Relaxed structures: GdScO2

Hydrostatic pressure was applied to GdScO2. The atoms and the lattice relaxed at each pressure.

GdScO2 (R-3m), spin-polarized, relaxed in optB86b-vdW+U (VASP):
{"group": "R-3m", "cell": {"a": 3.62, "c": 18.363}, "sites": [["Gd", "3a", 0, 0, 0], ["O", "6c", 0, 0, 0.3905], ["Sc", "3b", 0, 0, 0.5]]}

GdScO2 (R-3m), spin-polarized, relaxed in SCAN+rVV10 (VASP):
{"group": "R-3m", "cell": {"a": 3.609, "c": 18.236}, "sites": [["Gd", "3a", 0, 0, 0], ["O", "6c", 0, 0, 0.39], ["Sc", "3b", 0, 0, 0.5]]}

GdScO2 (R-3m), spin-polarized, relaxed in r2SCAN (our DFT code):
{"group": "R-3m", "cell": {"a": 3.63, "c": 18.279}, "sites": [["Gd", "3a", 0, 0, 0], ["O", "6c", 0, 0, 0.3903], ["Sc", "3b", 0, 0, 0.5]]}

GdScO2 (R-3m), at 4 GPa, spin-polarized, relaxed in PBEsol (our DFT code):
{"group": "R-3m", "cell": {"a": 3.549, "c": 18.065}, "sites": [["Gd", "3a", 0, 0, 0], ["O", "6c", 0, 0, 0.3907], ["Sc", "3b", 0, 0, 0.5]]}

GdScO2 (R-3m), at 4 GPa, spin-polarized, relaxed in optB86b-vdW+U (VASP):
{"group": "R-3m", "cell": {"a": 3.569, "c": 18.275}, "sites": [["Gd", "3a", 0, 0, 0], ["O", "6c", 0, 0, 0.3908], ["Sc", "3b", 0, 0, 0.5]]}

GdScO2 (R-3m), at 4 GPa, spin-polarized, relaxed in SCAN+rVV10 (VASP):
{"group": "R-3m", "cell": {"a": 3.56, "c": 18.165}, "sites": [["Gd", "3a", 0, 0, 0], ["O", "6c", 0, 0, 0.3902], ["Sc", "3b", 0, 0, 0.5]]}

GdScO2 (R-3m), at 4 GPa, spin-polarized, relaxed in r2SCAN (our DFT code):
{"group": "R-3m", "cell": {"a": 3.58, "c": 18.194}, "sites": [["Gd", "3a", 0, 0, 0], ["O", "6c", 0, 0, 0.3905], ["Sc", "3b", 0, 0, 0.5]]}

GdScO2 (R-3m), at 8 GPa, spin-polarized, relaxed in PBEsol (our DFT code):
{"group": "R-3m", "cell": {"a": 3.506, "c": 17.992}, "sites": [["Gd", "3a", 0, 0, 0], ["O", "6c", 0, 0, 0.3909], ["Sc", "3b", 0, 0, 0.5]]}

GdScO2 (R-3m), at 8 GPa, spin-polarized, relaxed in optB86b-vdW+U (VASP):
{"group": "R-3m", "cell": {"a": 3.524, "c": 18.203}, "sites": [["Gd", "3a", 0, 0, 0], ["O", "6c", 0, 0, 0.3911], ["Sc", "3b", 0, 0, 0.5]]}

GdScO2 (R-3m), at 8 GPa, spin-polarized, relaxed in SCAN+rVV10 (VASP):
{"group": "R-3m", "cell": {"a": 3.513, "c": 18.12}, "sites": [["Gd", "3a", 0, 0, 0], ["O", "6c", 0, 0, 0.3906], ["Sc", "3b", 0, 0, 0.5]]}

GdScO2 (R-3m), at 8 GPa, spin-polarized, relaxed in r2SCAN (our DFT code):
{"group": "R-3m", "cell": {"a": 3.536, "c": 18.121}, "sites": [["Gd", "3a", 0, 0, 0], ["O", "6c", 0, 0, 0.3908], ["Sc", "3b", 0, 0, 0.5]]}

GdScO2 (R-3m), at 12 GPa, spin-polarized, relaxed in PBEsol (our DFT code):
{"group": "R-3m", "cell": {"a": 3.466, "c": 17.931}, "sites": [["Gd", "3a", 0, 0, 0], ["O", "6c", 0, 0, 0.3911], ["Sc", "3b", 0, 0, 0.5]]}

GdScO2 (R-3m), at 12 GPa, spin-polarized, relaxed in optB86b-vdW+U (VASP):
{"group": "R-3m", "cell": {"a": 3.484, "c": 18.144}, "sites": [["Gd", "3a", 0, 0, 0], ["O", "6c", 0, 0, 0.3914], ["Sc", "3b", 0, 0, 0.5]]}

GdScO2 (R-3m), at 12 GPa, spin-polarized, relaxed in SCAN+rVV10 (VASP):
{"group": "R-3m", "cell": {"a": 3.474, "c": 18.061}, "sites": [["Gd", "3a", 0, 0, 0], ["O", "6c", 0, 0, 0.3908], ["Sc", "3b", 0, 0, 0.5]]}

GdScO2 (R-3m), at 12 GPa, spin-polarized, relaxed in r2SCAN (our DFT code):
{"group": "R-3m", "cell": {"a": 3.496, "c": 18.058}, "sites": [["Gd", "3a", 0, 0, 0], ["O", "6c", 0, 0, 0.391], ["Sc", "3b", 0, 0, 0.5]]}
